Computed properties of Ba4Sr2Te5S (Cm)

Ba4Sr2Te5S was built from Ba2SrS3 (P-3m1) by replacing 83.3% of the S by Te in an ordered pattern.

HSE06: hybrid DFT (our DFT code), gave the structure
r2SCAN: meta-GGA DFT (our DFT code), relaxed for itself
PET-OMat-S: machine-learned potential, relaxed for itself

Computing times, on virtual CPUs of a shared AMD EPYC server
Method | k-points | One run
HSE06 (our DFT code) | 6×6×6 | 1.7 min on 16 CPUs
r2SCAN (our DFT code) | 6×6×6 | 4.6 min on 2 CPUs
TM (VASP) | 6×6×6 | not given
PET-OMat-S | n/a | under 1 s on 1 CPU
One run is the wall time to compute the 12-atom cell from scratch, at fixed geometry with those k-points, plus any analysis of its bands, orbitals and charges, which differs between methods.

Spin-orbit coupling is left out of the properties listed below, though the crystal holds Te. The formation energy's elemental references include the S8 molecule.

The crystal is monoclinic (Cm). Its primitive cell in extended XYZ format, in Å:
12
Lattice="-4.8137 0 0 0 8.3586 0.0069 2.4069 -4.189 -11.8355" pbc="T T T"
Te -2.407 4.157 -6.028
Te 0 0.016 -5.913
Te -2.407 6.944 -1.83
Te 0 2.805 -1.731
Te 0 -2.792 -9.995
S -2.407 1.392 -9.976
Sr -2.407 4.03 -11.747
Sr 0 0.105 -11.683
Ba -2.407 -1.289 -8.028
Ba 0 2.68 -8.116
Ba 0 5.519 -3.926
Ba -2.407 1.441 -3.831

Property | HSE06 | r2SCAN | PET-OMat-S
Band gap (eV) | 2.33 | 2.00 | n/a
Formation energy (eV/atom) | −2.038 | −2.124 | −1.806
Volume per atom (Å³) | 39.67 | 39.95 | 40.38
Bulk modulus (GPa) | n/a | n/a | 31
Harmonic-mean hole mass (m_e) | n/a | 0.45 | n/a
Shear modulus (GPa) | n/a | n/a | 18

In HSE06 the gap is indirect.

At 0 K, PBEsol in our DFT code finds no imaginary vibration at the zone centre. Its HSE06 energy of mixing from Ba2SrS3 and Ba2SrTe3 in the P-3m1 structure is +26 meV/atom.